Relaxed structures: Sn3Si3N8

In Sn3Si3N8, one Si atom in 6 (site 2 of 2) was replaced by Al or Ga. All runs used one cell of 28 atoms, in which the atoms and the lattice relaxed.

Al substituting for Si (site 2 of 2) in Sn3Si3N8 (C2), 1 in 6, spin-polarized, relaxed in r2SCAN (VASP):
28
Lattice="4.7331 0 4.8379 0 7.0811 0 -4.9992 0 5.105" pbc="T T T"
Si 0 6.369 0
N -0.956 0.28 1.12
N -1.187 3.158 1.331
Sn 0.732 3.624 1.75
Sn 2.367 0.591 2.419
Sn -2.5 4.055 2.552
Sn -0.838 0.03 3.197
N 1.096 6.709 3.633
N 3.186 1.885 3.744
N 0.999 3.852 3.787
N -1.666 5.381 3.861
N 3.496 5.386 4.048
N -1.467 1.758 4.088
Si 1.75 5.312 4.398
Si -3.169 1.734 4.503
Al -0.133 2.817 4.971
Si 2.903 1.734 5.44
Si -2.016 5.312 5.545
N 1.201 1.758 5.855
N -3.762 5.386 5.895
N 1.4 5.381 6.082
N -3.452 1.885 6.198
N -1.265 3.852 6.155
N -1.362 6.709 6.31
Sn 0.572 0.03 6.746
Sn -0.998 3.624 8.193
N 0.921 3.158 8.611
N 0.69 0.28 8.823

Al substituting for Si (site 2 of 2) in Sn3Si3N8 (C2), 1 in 6, spin-polarized, relaxed in PBEsol (VASP):
28
Lattice="4.7185 0 4.8228 0 7.0727 0 -5.006 0 5.1108" pbc="T T T"
Si 0 6.369 0
N -0.97 0.271 1.127
N -1.184 3.179 1.297
Sn 0.739 3.616 1.74
Sn 2.359 0.564 2.411
Sn -2.503 4.019 2.555
Sn -0.854 0.028 3.202
N 3.191 1.861 3.726
N 1.081 6.725 3.661
N 1.003 3.837 3.776
N -1.66 5.355 3.853
N 3.481 5.397 4.013
N -1.478 1.778 4.06
Si 1.739 5.303 4.393
Si -3.176 1.732 4.51
Al -0.144 2.828 4.967
Si 2.889 1.732 5.424
Si -2.026 5.303 5.541
N 1.19 1.778 5.874
N -3.768 5.397 5.921
N 1.372 5.355 6.08
N -3.479 1.861 6.208
N -1.291 3.837 6.157
N -1.368 6.725 6.273
Sn 0.566 0.028 6.731
Sn -1.026 3.616 8.194
N 0.896 3.179 8.636
N 0.682 0.271 8.806

Ga substituting for Si (site 2 of 2) in Sn3Si3N8 (C2), 1 in 6, spin-polarized, relaxed in r2SCAN (VASP):
28
Lattice="4.7439 0 4.8387 0 7.1146 0 -5.0008 0 5.0961" pbc="T T T"
Si 0 6.406 0
N -0.944 0.282 1.123
N -1.177 3.177 1.323
Sn 0.75 3.647 1.724
Sn 2.372 0.605 2.419
Sn -2.5 4.063 2.548
Sn -0.836 0.011 3.193
N 1.103 6.751 3.64
N 3.194 1.891 3.751
N 1.049 3.888 3.754
N -1.658 5.392 3.855
N -1.497 1.743 4.043
N 3.508 5.424 4.053
Si 1.765 5.351 4.398
Si -3.188 1.737 4.484
Ga -0.128 2.829 4.967
Si 2.931 1.737 5.451
Si -2.022 5.351 5.537
N 1.24 1.743 5.892
N -3.765 5.424 5.882
N 1.401 5.392 6.08
N -3.451 1.891 6.184
N -1.306 3.888 6.18
N -1.36 6.751 6.295
Sn 0.579 0.011 6.742
Sn -1.006 3.647 8.211
N 0.92 3.177 8.612
N 0.687 0.282 8.811

Ga substituting for Si (site 2 of 2) in Sn3Si3N8 (C2), 1 in 6, spin-polarized, relaxed in PBEsol (VASP):
28
Lattice="4.7269 0 4.8238 0 7.1059 0 -5.0001 0 5.0972" pbc="T T T"
Si 0 6.404 0
N -0.959 0.274 1.129
N -1.172 3.199 1.282
Sn 0.757 3.638 1.716
Sn 2.363 0.572 2.412
Sn -2.5 4.024 2.549
Sn -0.852 0.011 3.198
N 3.198 1.866 3.729
N 1.047 3.869 3.748
N 1.087 6.766 3.671
N -1.651 5.368 3.842
N -1.501 1.77 4.011
N 3.49 5.434 4.015
Si 1.75 5.34 4.394
Si -3.189 1.736 4.49
Ga -0.137 2.834 4.961
Si 2.916 1.736 5.431
Si -2.023 5.34 5.527
N 1.228 1.77 5.91
N -3.763 5.434 5.906
N 1.378 5.368 6.079
N -3.471 1.866 6.192
N -1.32 3.869 6.173
N -1.36 6.766 6.25
Sn 0.578 0.011 6.723
Sn -1.03 3.638 8.205
N 0.898 3.199 8.639
N 0.685 0.274 8.792
